Crystal record: TaNbAsN (Pmm2)

TaNbAsN was built from TaNbAsP (Pmm2; itself made from NbP by substitution) by replacing P by N.

r2SCAN: meta-GGA DFT (our DFT code), gave the structure
PBEsol: plane-wave DFT (our DFT code), relaxed for itself
PET-OMAD-S: machine-learned potential, relaxed for itself

Computing times, on virtual CPUs of a shared Intel Xeon server
Method | k-points | One run
r2SCAN (our DFT code) | 11×11×3 | 2.6 min on 1 CPU
PBEsol (our DFT code) | 11×11×3 | 1.7 min on 1 CPU
SCAN (VASP) | 11×11×3 | not given
HSE06 (our DFT code) | 10×10×3 | 2.4 min on 4 CPUs
PET-OMAD-S | n/a | under 1 s on 1 CPU
PBEsol+DMFT (w2dynamics) | 12×12×4 | not given
One run is the wall time to compute the 8-atom cell from scratch, at fixed geometry with those k-points, plus any analysis of its bands, orbitals and charges, which differs between methods. DMFT's k-points and times are for primitive cells, which can have fewer atoms, and one run covers its bands and all the iterations of its loop.

The density of states is a broadened average over interpolated bands, and can be 20% or more from the value at the Fermi level itself.

data_TaNbAsN
_symmetry_space_group_name_H-M 'Pmm2'
_symmetry_Int_Tables_number 25
_cell_length_a 3.124
_cell_length_b 3.161
_cell_length_c 11.45
_cell_angle_alpha 90
_cell_angle_beta 90
_cell_angle_gamma 90
loop_
_atom_site_label
_atom_site_fract_x
_atom_site_fract_y
_atom_site_fract_z
N1 0 0 0.0964
N2 0.5 0 0.3198
As1 0.5 0.5 0.5706
As2 0 0.5 0.853
Nb1 0 0.5 0.2467
Nb2 0.5 0 0.7488
Ta1 0 0 0.4634
Ta2 0.5 0.5 0.0319

Formation energy (eV/atom): r2SCAN gives −0.675, PBEsol gives −0.668, PET-OMAD-S gives −0.691
Volume per atom (Å³): r2SCAN gives 14.13, PBEsol gives 13.87, PET-OMAD-S gives 13.94
Bulk modulus (GPa): PBEsol gives 237, PET-OMAD-S gives 233
Density of states at E_F (states/eV per atom): r2SCAN gives 0.09, PBEsol gives 0.15
Shear modulus (GPa): PBEsol gives 129, PET-OMAD-S gives 127
Debye temperature from elasticity (K): PBEsol gives 476, PET-OMAD-S gives 471

It has no band gap in r2SCAN, and the states at the Fermi level are mainly Nb d and Ta d. Dynamical mean-field theory (PBEsol+DMFT in w2dynamics; U = 3.1 eV and J = 0.48 eV on Nb d; a static U of 2 eV on As p and 6 eV on N p) describes the paramagnet at 600 K. Such results depend on U and J, and some true Mott insulators stay metals. The paramagnet is a Fermi liquid. It has a mass enhancement of 1.0 and no large unscreened d moment.

At 0 K, r2SCAN finds no imaginary vibration at the zone centre.